Relaxed structures: In2AlN3

In In2AlN3, a fraction x of the N atoms was replaced by As. Every composition used one cell of 12 atoms with 6 of these sites, and the atoms and the lattice relaxed.

In4Al2As3N3 (Cm), relaxed in PBE (VASP):
{"group": "Cm", "cell": {"a": 20.069, "b": 3.903, "c": 6.096, "beta": 90.3}, "sites": [["Al", "2a", 0.0386, 0, 0.9556], ["Al", "2a", 0.4652, 0.5, 0.461], ["As", "2a", 0.0966, 0.5, 0.1071], ["As", "2a", 0.2872, 0, 0.1149], ["As", "2a", 0.3998, 0, 0.6022], ["In", "2a", 0.1007, 0.5, 0.5458], ["In", "2a", 0.2176, 0.5, 0.9675], ["In", "2a", 0.2621, 0, 0.5331], ["In", "2a", 0.415, 0, 0.0374], ["N", "2a", 0.0451, 0, 0.6396], ["N", "2a", 0.2093, 0.5, 0.6118], ["N", "2a", 0.463, 0.5, 0.144]]}

In2AlAs3 (Cmc21), relaxed in PBE (VASP):
{"group": "Cmc2_1", "cell": {"a": 4.248, "b": 22.141, "c": 6.99}, "sites": [["Al", "4a", 0, 0.0533, 0.0003], ["As", "4a", 0, 0.0496, 0.6409], ["As", "4a", 0, 0.2795, 0.1161], ["As", "4a", 0, 0.396, 0.6111], ["In", "4a", 0, 0.2806, 0.4958], ["In", "4a", 0, 0.3938, 0.9958]]}
